Crystal record: Li3ScPd4 (Im-3m)

Li3ScPd4 was built from ScPd (Pm-3m) by replacing 75% of the Sc by Li in an ordered pattern.

Structure relaxed by PBEsol in the program VASP. Relaxed separately: the machine-learned potential PET-OMAD-S.

Computing times, on virtual CPUs of a shared Intel Xeon server
Method | k-points | One run
PBEsol (VASP) | 8×8×8 | 62 s on 1 CPU
PET-OMAD-S | n/a | under 1 s on 1 CPU
One run is the wall time to compute the 8-atom cell from scratch, at fixed geometry with those k-points, plus any analysis of its bands, orbitals and charges, which differs between methods.

The thermal expansion is from quasi-harmonic theory to first order, for the perfect crystal. Against 85 measured crystals, PBEsol's mean coefficient was typically 8% off in insulators and 12% in metals, mostly too low, and one time in ten a quarter off or more. The phonons were computed in supercells, with k-meshes of their own and a smearing of 0.3 eV. The learned potential's expansion is only a rough guide: typically 10% off PBEsol's, and at times a third or more. A metal's electrons add a small part, which the learned potential leaves out. The heat capacity is that of harmonic phonons and any free electrons at the static lattice, with the work of expansion. Against 97 measured crystals, PBEsol's heat capacity was typically 1.5% off, and one time in ten 5% or more.

The crystal is cubic (Im-3m). Its primitive cell in extended XYZ format, in Å:
8
Lattice="3.0379 3.0379 3.0379 -3.0379 3.0379 -3.0379 -3.0379 -3.0379 3.0379" pbc="T T T"
Li 1.519 1.519 1.519
Li -1.519 1.519 1.519
Li -1.519 1.519 -1.519
Sc -1.519 -1.519 1.519
Pd 0 0 0
Pd -3.038 0 0
Pd 0 0 3.038
Pd 0 3.038 0

Property | PBEsol | PET-OMAD-S
Formation energy (eV/atom) | −0.552 | −0.556
Volume per atom (Å³) | 14.02 | 13.99
Mean linear thermal expansion coefficient at 300 K (10⁻⁶/K) | 16.3 | 18.2
Heat capacity at constant pressure at 300 K (J/(K·mol of atoms)) | 22.8 | 22.8

It has no band gap in PBEsol, and the states at the Fermi level are mainly Pd d and Pd p.

At 0 K, PBEsol finds no imaginary vibration at the zone centre. Its PBEsol energy of mixing from ScPd and LiPd in the Pm-3m structure is −62 meV/atom.